Cr3Fe3Ge2 (R32)

This crystal was derived from Cr3Ge (Pm-3n) by replacing 50% of the Cr by Mo in an ordered pattern, then replacing Mo by Fe.

How was it computed?
Structure relaxed by PBEsol in the program VASP. Also run on that structure: r2SCAN (GPAW). Relaxed separately: the machine-learned potential PET-OMat-S and MS-B86bl (VASP).

Computing times, on virtual CPUs of a shared Intel Xeon server
Method | k-points | One run
PBEsol (VASP) | 8×8×8 | not given
r2SCAN (GPAW) | 8×8×8 | 5.5 min on 8 CPUs
MS-B86bl (VASP) | 8×8×8 | not given
PET-OMat-S | n/a | under 1 s on 1 CPU
One run is the wall time to compute the 8-atom cell from scratch, at fixed geometry with those k-points, plus any analysis of its bands, orbitals and charges, which differs between methods.

MS-B86bl is a meta-GGA “made simple”, meant for molecules on metals. The density of states is a broadened average over interpolated bands, and can be 20% or more from the value at the Fermi level itself. The spins were started parallel, and another order may lie lower.

Where are the atoms?
data_Cr3Fe3Ge2
_symmetry_space_group_name_H-M 'R32'
_symmetry_Int_Tables_number 155
_cell_length_a 6.332
_cell_length_b 6.332
_cell_length_c 7.85
_cell_angle_alpha 90
_cell_angle_beta 90
_cell_angle_gamma 120
loop_
_atom_site_label
_atom_site_fract_x
_atom_site_fract_y
_atom_site_fract_z
Cr1 0 0.7627 0
Fe1 0 0.2562 0.5
Ge1 0 0 0.2614

What is known of its stability?
At 0 K, PET-OMat-S finds no imaginary vibration in a supercell of 64 atoms.

What does the calculation predict?
Property | Method and value
Formation energy (eV/atom) | PBEsol gives −0.039, PET-OMat-S gives 0.011
Spin moment per atom (μB) | PBEsol gives 0.37, r2SCAN gives 0.71, MS-B86bl gives 0.61
Volume per atom (Å³) | PBEsol gives 11.36, PET-OMat-S gives 11.86
Bulk modulus (GPa) | PET-OMat-S gives 168
Density of states at E_F (states/eV per atom) | PBEsol gives 1.19, r2SCAN gives 0.73, MS-B86bl gives 0.82

It has no band gap in PBEsol, and the states at the Fermi level are mainly Fe d and Cr d.